Relaxed structures: WMoO6

In WMoO6, every O atom was replaced by S or Se. Each began in the structure of WMoO6, and the atoms and the lattice relaxed within its symmetry.

WMoS6 (Amm2), relaxed in rev-vdW-DF2 (VASP):
{"group": "Amm2", "cell": {"a": 4.663, "b": 4.531, "c": 16.039}, "sites": [["Mo", "2b", 0.5, 0, 0.9004], ["S", "2a", 0, 0, 0.2316], ["S", "2a", 0, 0, 0.5479], ["S", "2a", 0, 0, 0.9282], ["S", "2b", 0.5, 0, 0.0735], ["S", "2b", 0.5, 0, 0.4516], ["S", "2b", 0.5, 0, 0.7685], ["W", "2a", 0, 0, 0.0983]]}

WMoSe6 (Amm2), relaxed in rev-vdW-DF2 (VASP):
{"group": "Amm2", "cell": {"a": 4.91, "b": 4.834, "c": 16.522}, "sites": [["Mo", "2b", 0.5, 0, 0.9006], ["Se", "2a", 0, 0, 0.2365], ["Se", "2a", 0, 0, 0.546], ["Se", "2a", 0, 0, 0.929], ["Se", "2b", 0.5, 0, 0.0721], ["Se", "2b", 0.5, 0, 0.4538], ["Se", "2b", 0.5, 0, 0.7635], ["W", "2a", 0, 0, 0.0985]]}
